Relaxed structures: Nb3Ir

One point defect at a time was put into Nb3Ir: Nb vacancy; Ir vacancy. The perfect cell has 32 atoms. Its lattice was held, and the atoms relaxed.

A neutral Nb vacancy in Nb3Ir (Pm-3n), 32-atom cell, relaxed in r2SCAN (VASP):
{"group": "I-4m2", "cell": {"a": 10.294, "c": 10.294}, "sites": [["Ir", "8i", 0, 0.2491, 0.373], ["Ir", "8i", 0, 0.2525, 0.8726], ["Nb", "2b", 0, 0, 0.5], ["Nb", "2c", 0, 0.5, 0.25], ["Nb", "2d", 0, 0.5, 0.75], ["Nb", "4e", 0, 0, 0.2348], ["Nb", "4f", 0, 0.5, 0.001], ["Nb", "16j", 0.1248, 0.2482, 0.1219], ["Nb", "16j", 0.1253, 0.2473, 0.6242]]}

A neutral Nb vacancy in Nb3Ir (Pm-3n), 32-atom cell, relaxed in PBEsol (GPAW):
{"group": "I-4m2", "cell": {"a": 10.209, "c": 10.209}, "sites": [["Ir", "8i", 0, 0.2472, 0.6231], ["Ir", "8i", 0, 0.2511, 0.1228], ["Nb", "2a", 0, 0, 0], ["Nb", "2b", 0, 0, 0.5], ["Nb", "2c", 0, 0.5, 0.25], ["Nb", "4e", 0, 0, 0.2489], ["Nb", "4f", 0, 0.5, 0.5164], ["Nb", "16j", 0.1249, 0.2517, 0.8719], ["Nb", "16j", 0.1251, 0.2529, 0.3743]]}
